Relaxed structures: GeSi3O8

In GeSi3O8, one Si atom in 6 (site 2 of 2) was replaced by B, Al or Sb. All runs used one cell of 24 atoms, in which the atoms and the lattice relaxed.

B substituting for Si (site 2 of 2) in GeSi3O8 (C2), 1 in 6, spin-polarized, relaxed in PBEsol (VASP):
{"group": "C2", "cell": {"a": 15.304, "b": 6.989, "c": 6.98, "beta": 116.95}, "sites": [["B", "2b", 0, 0.9428, 0.5], ["Ge", "4c", 0.2498, 0.0568, 0.2477], ["O", "4c", 0.0221, 0.8169, 0.3602], ["O", "4c", 0.0408, 0.3052, 0.872], ["O", "4c", 0.0845, 0.0578, 0.6345], ["O", "4c", 0.0885, 0.5745, 0.1702], ["O", "4c", 0.1416, 0.9397, 0.2037], ["O", "4c", 0.1485, 0.4089, 0.6792], ["O", "4c", 0.2174, 0.7229, 0.5451], ["O", "4c", 0.225, 0.1774, 0.0101], ["Si", "2a", 0, 0.4426, 0], ["Si", "4c", 0.1174, 0.7621, 0.3239], ["Si", "4c", 0.1226, 0.235, 0.801]]}

Al substituting for Si (site 2 of 2) in GeSi3O8 (C2), 1 in 6, spin-polarized, relaxed in PBEsol (VASP):
{"group": "C2", "cell": {"a": 15.828, "b": 7.244, "c": 7.251, "beta": 116.92}, "sites": [["Al", "2a", 0, 0.0536, 0], ["Ge", "4c", 0.2499, 0.4479, 0.2512], ["O", "4c", 0.035, 0.6846, 0.7024], ["O", "4c", 0.0424, 0.1916, 0.2188], ["O", "4c", 0.0898, 0.4307, 0.524], ["O", "4c", 0.0931, 0.917, 0.0133], ["O", "4c", 0.1501, 0.5687, 0.0788], ["O", "4c", 0.1547, 0.0925, 0.6073], ["O", "4c", 0.2177, 0.7922, 0.8889], ["O", "4c", 0.2218, 0.3195, 0.4189], ["Si", "2b", 0, 0.5538, 0.5], ["Si", "4c", 0.124, 0.7437, 0.9197], ["Si", "4c", 0.1261, 0.2579, 0.4359]]}

Sb substituting for Si (site 2 of 2) in GeSi3O8 (C2), 1 in 6, spin-polarized, relaxed in PBEsol (VASP) (doubtful):
{"group": "C2", "cell": {"a": 16.193, "b": 6.939, "c": 7.34, "beta": 114.84}, "sites": [["Ge", "4c", 0.2476, 0.0572, 0.2381], ["O", "4c", 0.039, 0.8039, 0.3736], ["O", "4c", 0.0432, 0.3054, 0.8733], ["O", "4c", 0.0849, 0.0683, 0.6515], ["O", "4c", 0.1207, 0.5498, 0.2369], ["O", "4c", 0.1545, 0.9295, 0.2343], ["O", "4c", 0.1556, 0.4178, 0.7098], ["O", "4c", 0.2162, 0.1685, 0.0061], ["O", "4c", 0.2208, 0.7352, 0.5771], ["Sb", "2a", 0, 0.4985, 0], ["Si", "2b", 0, 0.9409, 0.5], ["Si", "4c", 0.1252, 0.2408, 0.8146], ["Si", "4c", 0.1347, 0.754, 0.3587]]}
